Relaxed structures: GeCrTe3

Sheets with different numbers of (0001) layers were taken from layered GeCrTe3, stacked as in the bulk. Each sheet stands free in vacuum, and its atoms and in-plane lattice relaxed.

A sheet of GeCrTe3 (R-3), 1 layer, spin-polarized, relaxed in rev-vdW-DF2 (VASP):
10
Lattice="6.8582 0 0 -3.4291 5.9394 0 0 0 16.4231" pbc="T T F"
Te 4.288 0 6.491
Te 1.285 2.226 6.491
Te -2.144 3.713 6.491
Ge 0 0 7.008
Cr 3.429 1.98 8.212
Cr 0 3.96 8.212
Ge 0 0 9.416
Te 2.57 0 9.932
Te -1.285 2.226 9.932
Te 2.144 3.713 9.932

A sheet of GeCrTe3 (R-3), 2 layers, spin-polarized, relaxed in rev-vdW-DF2 (VASP):
20
Lattice="6.8705 0 0 -3.4352 5.95 0 0 0 23.1968" pbc="T T F"
Te 1.28 2.235 6.468
Te -2.14 3.724 6.468
Te 0.86 5.942 6.468
Ge 0 0 6.976
Cr 3.435 1.983 8.175
Cr 0 3.967 8.201
Ge 0 0 9.386
Te 2.57 0.013 9.901
Te 5.574 2.22 9.901
Te 2.161 3.718 9.901
Te 0.865 1.971 13.296
Te -2.161 4.216 13.296
Te 1.296 5.714 13.296
Ge 3.435 1.983 13.811
Cr 0 0 15.022
Cr 0 3.967 14.996
Ge 3.435 1.983 16.221
Te -0.86 1.992 16.729
Te 2.14 4.209 16.729
Te -1.28 5.699 16.729
